Relaxed structures: Ga2CO

One point defect at a time was put into Ga2CO: Ga vacancy (next to 1 C and 3 O); Li interstitial. The perfect cell has 36 atoms. Its lattice was held, and the atoms relaxed.

A neutral Ga vacancy (next to 1 C and 3 O) in Ga2CO (P3m1), 36-atom cell, relaxed in PBEsol (Quantum ESPRESSO):
{"group": "R3m", "cell": {"a": 9.904, "c": 15.672}, "sites": [["C", "3a", 0, 0, 0.0318], ["C", "3a", 0, 0, 0.4274], ["C", "3a", 0, 0, 0.7767], ["C", "18c", 0, 0.3353, 0.7625], ["Ga", "3a", 0, 0, 0.5522], ["Ga", "3a", 0, 0, 0.9046], ["Ga", "9b", 0.1082, 0.5541, 0.0601], ["Ga", "9b", 0.1093, 0.5547, 0.7234], ["Ga", "9b", 0.1101, 0.2202, 0.7343], ["Ga", "18c", 0.0036, 0.344, 0.8854], ["O", "9b", 0.0659, 0.533, 0.5961], ["O", "9b", 0.0733, 0.5367, 0.937], ["O", "9b", 0.1091, 0.2183, 0.6002]]}

A neutral Li interstitial in Ga2CO (P3m1), 36-atom cell, relaxed in PBEsol (Quantum ESPRESSO):
37
Lattice="0 -5.718 -5.2241 -4.9519 -2.859 5.2241 -4.9519 2.859 -5.2241" pbc="T T T"
Ga -4.997 -2.814 -8.061
Li -4.998 -4.792 -6.382
O -4.997 -2.597 -6.062
O -7.921 -3.102 -5.841
O -2.072 -3.102 -5.841
Ga -8.217 -4.88 -5.177
Ga -1.776 -4.88 -5.177
Ga -6.529 -1.957 -5.177
Ga -3.464 -1.957 -5.177
Ga -4.997 0.927 -5.174
Ga -4.994 -4.789 -4.098
C -8.267 -4.791 -3.263
C -1.726 -4.791 -3.263
C -6.632 -1.959 -3.263
C -3.362 -1.959 -3.263
C -4.997 0.927 -3.218
Ga -8.312 -2.877 -2.856
Ga -1.681 -2.877 -2.856
Ga -6.709 -0.061 -2.837
Ga -3.284 -0.061 -2.837
Ga -6.776 -5.818 -2.537
Ga -3.216 -5.819 -2.536
Ga -4.997 -2.735 -2.536
C -4.996 -4.791 -2.133
O -6.896 -0.169 -0.838
O -3.096 -0.17 -0.838
O -8.33 -2.866 -0.703
O -1.663 -2.866 -0.703
O -4.997 -2.45 -0.617
Ga -4.997 -4.791 -0.174
Ga -6.684 -1.817 0.047
Ga -3.309 -1.817 0.047
C -4.997 -4.791 1.771
C -6.632 -1.905 1.961
C -3.361 -1.905 1.961
Ga -4.997 -2.901 2.368
O -4.996 -2.923 4.521
